Relaxed structures: H2HgSnO4

Biaxial strain was applied to H2HgSnO4 in the (001) plane. Positive strain is tensile. Indices refer to the conventional cell of the ordered crystal (Pmc21). The atoms and the rest of the lattice relaxed, so that the only stress is the imposed one.

H2HgSnO4 (Pmc21), -1% biaxial strain in the (001) plane, relaxed in r2SCAN (VASP):
{"group": "Pmc2_1", "cell": {"a": 3.239, "b": 4.866, "c": 11.142}, "sites": [["H", "2a", 0, 0.1331, 0.1105], ["H", "2b", 0.5, 0.4051, 0.9052], ["Hg", "2a", 0, 0.132, 0.3521], ["O", "2a", 0, 0.0671, 0.5818], ["O", "2a", 0, 0.4152, 0.1651], ["O", "2b", 0.5, 0.1733, 0.8015], ["O", "2b", 0.5, 0.4142, 0.45], ["Sn", "2b", 0.5, 0.3317, 0.6337]]}

H2HgSnO4 (Pmc21), -1% biaxial strain in the (001) plane, relaxed in PBEsol (VASP):
{"group": "Pmc2_1", "cell": {"a": 3.239, "b": 4.826, "c": 11.073}, "sites": [["H", "2a", 0, 0.1469, 0.115], ["H", "2b", 0.5, 0.4008, 0.8961], ["Hg", "2a", 0, 0.1257, 0.356], ["O", "2a", 0, 0.0655, 0.5841], ["O", "2a", 0, 0.4084, 0.165], ["O", "2b", 0.5, 0.1829, 0.8046], ["O", "2b", 0.5, 0.4126, 0.447], ["Sn", "2b", 0.5, 0.3318, 0.6321]]}

H2HgSnO4 (Pmc21), +1% biaxial strain in the (001) plane, relaxed in r2SCAN (VASP):
{"group": "Pmc2_1", "cell": {"a": 3.304, "b": 4.964, "c": 10.924}, "sites": [["H", "2a", 0, 0.1261, 0.1091], ["H", "2b", 0.5, 0.4137, 0.9053], ["Hg", "2a", 0, 0.1258, 0.3507], ["O", "2a", 0, 0.0702, 0.5836], ["O", "2a", 0, 0.4204, 0.1645], ["O", "2b", 0.5, 0.173, 0.8046], ["O", "2b", 0.5, 0.4051, 0.4476], ["Sn", "2b", 0.5, 0.3336, 0.6348]]}

H2HgSnO4 (Pmc21), +1% biaxial strain in the (001) plane, relaxed in PBEsol (VASP):
{"group": "Pmc2_1", "cell": {"a": 3.304, "b": 4.924, "c": 10.863}, "sites": [["H", "2a", 0, 0.1378, 0.1135], ["H", "2b", 0.5, 0.4108, 0.897], ["Hg", "2a", 0, 0.1185, 0.3546], ["O", "2a", 0, 0.0689, 0.5863], ["O", "2a", 0, 0.4123, 0.1633], ["O", "2b", 0.5, 0.1837, 0.8077], ["O", "2b", 0.5, 0.4015, 0.4444], ["Sn", "2b", 0.5, 0.3346, 0.6332]]}

H2HgSnO4 (Pmc21), +2% biaxial strain in the (001) plane, relaxed in r2SCAN (VASP):
{"group": "Pmc2_1", "cell": {"a": 3.337, "b": 5.013, "c": 10.817}, "sites": [["H", "2a", 0, 0.1224, 0.108], ["H", "2b", 0.5, 0.417, 0.9057], ["Hg", "2a", 0, 0.124, 0.3498], ["O", "2a", 0, 0.0718, 0.584], ["O", "2a", 0, 0.4233, 0.1645], ["O", "2b", 0.5, 0.1718, 0.806], ["O", "2b", 0.5, 0.4019, 0.4466], ["Sn", "2b", 0.5, 0.3343, 0.6354]]}

H2HgSnO4 (Pmc21), +2% biaxial strain in the (001) plane, relaxed in PBEsol (VASP):
{"group": "Pmc2_1", "cell": {"a": 3.337, "b": 4.972, "c": 10.758}, "sites": [["H", "2a", 0, 0.1339, 0.1126], ["H", "2b", 0.5, 0.4152, 0.8976], ["Hg", "2a", 0, 0.1158, 0.3538], ["O", "2a", 0, 0.0702, 0.5871], ["O", "2a", 0, 0.4148, 0.1627], ["O", "2b", 0.5, 0.1835, 0.8093], ["O", "2b", 0.5, 0.397, 0.4432], ["Sn", "2b", 0.5, 0.3356, 0.6338]]}

H2HgSnO4 (Pmc21), +2% biaxial strain in the (001) plane, other dimensions held, relaxed in r2SCAN (VASP):
{"group": "Pmc2_1", "cell": {"a": 3.337, "b": 5.013, "c": 11.031}, "sites": [["H", "2a", 0, 0.1233, 0.1086], ["H", "2b", 0.5, 0.4214, 0.9079], ["Hg", "2a", 0, 0.1236, 0.35], ["O", "2a", 0, 0.07, 0.5835], ["O", "2a", 0, 0.4262, 0.1641], ["O", "2b", 0.5, 0.1688, 0.803], ["O", "2b", 0.5, 0.3991, 0.4479], ["Sn", "2b", 0.5, 0.3314, 0.635]]}

H2HgSnO4 (Pmc21), +2% biaxial strain in the (001) plane, other dimensions held, relaxed in PBEsol (VASP):
{"group": "Pmc2_1", "cell": {"a": 3.337, "b": 4.972, "c": 10.969}, "sites": [["H", "2a", 0, 0.1333, 0.1132], ["H", "2b", 0.5, 0.4215, 0.8991], ["Hg", "2a", 0, 0.1134, 0.3543], ["O", "2a", 0, 0.0696, 0.5867], ["O", "2a", 0, 0.4161, 0.1621], ["O", "2b", 0.5, 0.1831, 0.8068], ["O", "2b", 0.5, 0.3937, 0.4442], ["Sn", "2b", 0.5, 0.334, 0.6336]]}
